Relaxed structures: ScAlO3

In ScAlO3, every Sc atom was replaced by In or Lu. Each began in the structure of ScAlO3, and the atoms and the lattice relaxed within its symmetry.

ScAlO3 (I4/mcm), unstable to distortion according to a learned potential, relaxed in PBE (Quantum ESPRESSO):
{"group": "I4/mcm", "cell": {"a": 5.158, "c": 7.184}, "sites": [["Al", "4c", 0, 0, 0], ["O", "4a", 0, 0, 0.25], ["O", "8h", 0.1727, 0.3273, 0], ["Sc", "4b", 0, 0.5, 0.25]]}

LuAlO3 (I4/mcm), unstable to distortion according to a learned potential, relaxed in PBE (Quantum ESPRESSO):
{"group": "I4/mcm", "cell": {"a": 5.194, "c": 7.339}, "sites": [["Al", "4c", 0, 0, 0], ["Lu", "4b", 0, 0.5, 0.25], ["O", "4a", 0, 0, 0.25], ["O", "8h", 0.1817, 0.3183, 0]]}

LuAlO3 (I4/mcm), held on the lattice of ScAlO3, relaxed in PBE (Quantum ESPRESSO):
{"group": "I4/mcm", "cell": {"a": 5.158, "c": 7.184}, "sites": [["Al", "4c", 0, 0, 0], ["Lu", "4b", 0, 0.5, 0.25], ["O", "4a", 0, 0, 0.25], ["O", "8h", 0.1829, 0.3171, 0]]}
